Computed properties of La4TiPS2 (P2/m)

La4TiPS2 was modelled from La4PtPS2 (P2/m) by replacing Pt by Ti.

Method
The geometry is from r2SCAN (our DFT code, 500 eV cutoff) under symmetry constraints. Values from the hybrid HSE06 (our DFT code) and PBEsol (our DFT code) follow a separate relaxation.

Computing times, on virtual CPUs of a shared Intel Xeon server
Method | k-points | One run
r2SCAN (our DFT code) | 5×9×5 | 92 s on 4 CPUs
r2SCAN (VASP) | 5×9×5 | not given
PBEsol (our DFT code) | 5×9×5 | 2.9 min on 1 CPU
r2SCAN+D3(BJ) (our DFT code) | 5×9×5 | 5.1 min on 1 CPU
HSE06 (our DFT code) | 4×7×4 | 2.5 min on 6 CPUs
One run is the wall time to compute the 8-atom cell from scratch, at fixed geometry with those k-points, plus any analysis of its bands, orbitals and charges, which differs between methods.

A machine-learned potential finds that this structure, once disturbed, distorts and gains at least 57 meV per atom. r2SCAN tends to overstate a metal's moments. The formation energy's elemental references include orthorhombic P and the S8 molecule. HSE06 tends to make a metal's bands too wide and its moments too large, so a GGA is often nearer to measurement. The density of states is a broadened average over interpolated bands, and can be 20% or more from the value at the Fermi level itself. Bulk La4TiPS2 was computed with parallel spins. At its relaxed geometry under PBEsol, the lower of two antiparallel starts ends within 15 meV per magnetic atom, so the true order is left open. That test may not hold for r2SCAN, which finds much larger moments.

Structure
The crystal is monoclinic, P2/m (No. 10), with a = 7.331 Å, b = 4.155 Å, c = 7.687 Å, β = 107.1°. Its sites are P 1e (1/2, 1/2, 0); S 1f (0, 1/2, 1/2), 1g (1/2, 0, 1/2); La 2m (0.741, 0, 0.247), 2n (0.267, 1/2, 0.269); Ti 1a (0, 0, 0).

Properties
Method | Formation energy (eV/atom) | Spin moment per atom (μB) | Volume per atom (Å³) | Density of states at E_F (states/eV per atom)
r2SCAN | −1.356 | 0.44 | 27.97 | 0.64
HSE06 | −1.335 | 0.43 | 27.76 | 0.46
PBEsol | −1.155 | 0.34 | 26.33 | 0.91

It has no band gap in r2SCAN. It has none in HSE06 either.

Stability
At 0 K, the machine-learned potential PET-OMat-S finds no imaginary vibration in a supercell of 16 atoms.